Computed properties of FeAu5 (C2/m)

This crystal was built from NiAu5 (C2/m) by replacing Ni by Cu, then replacing Cu by Fe.

VASP relaxed the cell in r2SCAN, with PBE PAW potentials (Fe, Au), a 500 eV cutoff, Gaussian smearing of 0.1 eV. A copy was also relaxed with PBEsol (VASP) and the machine-learned potential PET-OMat-S.

Computing times, on virtual CPUs of a shared Intel Xeon server
Method | k-points | One run
r2SCAN (VASP) | 14×14×5 | not given
r2SCAN (GPAW) | 14×14×5 | 33 min on 8 CPUs
PBEsol (VASP) | 14×14×5 | not given
r2SCAN-L (VASP) | 14×14×5 | not given
PET-OMat-S | n/a | under 1 s on 1 CPU
PBEsol+DMFT (w2dynamics) | 12×12×12 | not given
One run is the wall time to compute the 6-atom cell from scratch, at fixed geometry with those k-points, plus any analysis of its bands, orbitals and charges, which differs between methods. DMFT's k-points and times are for primitive cells, which can have fewer atoms, and one run covers its bands and all the iterations of its loop.

The density of states is a broadened average over interpolated bands, and can be 20% or more from the value at the Fermi level itself. Bulk FeAu5 was computed with parallel spins. At its relaxed geometry under PBEsol, one antiparallel start ends about 140 meV per magnetic atom higher, and no other order was tried.

{"space_group": "C2/m (No. 12)", "abc_angstrom": [9.577, 2.907, 7.948], "angles": [90, 113.74, 90], "sites": [["Fe", "2a", 0, 0, 0], ["Au", "2c", 0, 0, 0.5], ["Au", "4i", 0.667, 0, 0.3198], ["Au", "4i", 0.3427, 0, 0.1582]]}

Formation energy (eV/atom): r2SCAN gives 0.051, PBEsol gives 0.081, PET-OMat-S gives 0.063
Spin moment per atom (μB): r2SCAN gives 0.55, PBEsol gives 0.51
Volume per atom (Å³): r2SCAN gives 16.88, PBEsol gives 16.23, PET-OMat-S gives 17.15
Bulk modulus (GPa): PET-OMat-S gives 133
Density of states at E_F (states/eV per atom): r2SCAN gives 0.46, PBEsol gives 0.59

It has no band gap in r2SCAN, and the states at the Fermi level are mainly Fe d and Au d. The force field EAM disagrees on the bulk modulus, giving 173 GPa. Dynamical mean-field theory (PBEsol+DMFT in w2dynamics; U = 6.6 eV and J = 0.82 eV on Fe d) describes the paramagnet at 600 K. Such results depend on U and J. The paramagnet is a metal whose carriers scatter strongly off the large moments of Fe, so no mass enhancement is given. It has unscreened d moments of up to 2.8 μB.

At 0 K, PET-OMat-S finds it unstable, with imaginary vibration in a supercell of 48 atoms (down to 27i cm⁻¹). In r2SCAN it is unstable against its elements.